Relaxed structures: NiCu4

Films of NiCu4 with (001) faces were cut to different thicknesses. Each has the bulk's composition, and bare surfaces. Indices refer to the conventional cell of the ordered crystal (C2/m). On the cubic axes of the simpler crystal in which Ni and Cu aren't told apart, (001) is of the type {311}. The in-plane lattice was held at the bulk's, and all atoms relaxed.

The (001) surface of NiCu4 (C2/m), 5.4 Å film, relaxed in PBE (Quantum ESPRESSO):
5
Lattice="2.5439 0 0 -1.272 4.2144 0 0 0 17.2966" pbc="T T F"
Cu 1.272 2.656 6.581
Cu 0 0.738 7.541
Ni 0 3.072 8.648
Cu 1.272 1.192 9.756
Cu 1.272 3.489 10.715

The (001) surface of NiCu4 (C2/m), 10.9 Å film, relaxed in PBE (Quantum ESPRESSO):
10
Lattice="2.5439 0 0 -1.272 4.2144 0 0 0 22.7301" pbc="T T F"
Cu 1.272 2.665 6.586
Cu 0 0.747 7.538
Ni 0 3.09 8.643
Cu 1.272 1.176 9.721
Cu 1.272 3.463 10.796
Cu 0 1.54 11.934
Cu 0 3.826 13.01
Ni 1.272 1.913 14.087
Cu 0 0.041 15.192
Cu 0 2.337 16.144

The (001) surface of NiCu4 (C2/m), 16.3 Å film, relaxed in PBE (Quantum ESPRESSO):
15
Lattice="2.5439 0 0 -1.272 4.2144 0 0 0 28.1636" pbc="T T F"
Cu 1.272 2.663 6.574
Cu 0 0.746 7.525
Ni 0 3.089 8.633
Cu 1.272 1.178 9.709
Cu 1.272 3.464 10.787
Cu 0 1.545 11.925
Cu 0 3.832 12.999
Ni 1.272 1.93 14.082
Cu 0 0.029 15.164
Cu 0 2.315 16.238
Cu 1.272 0.396 17.377
Cu 1.272 2.683 18.454
Ni 0 0.771 19.531
Cu 0 3.115 20.639
Cu 1.272 1.197 21.59
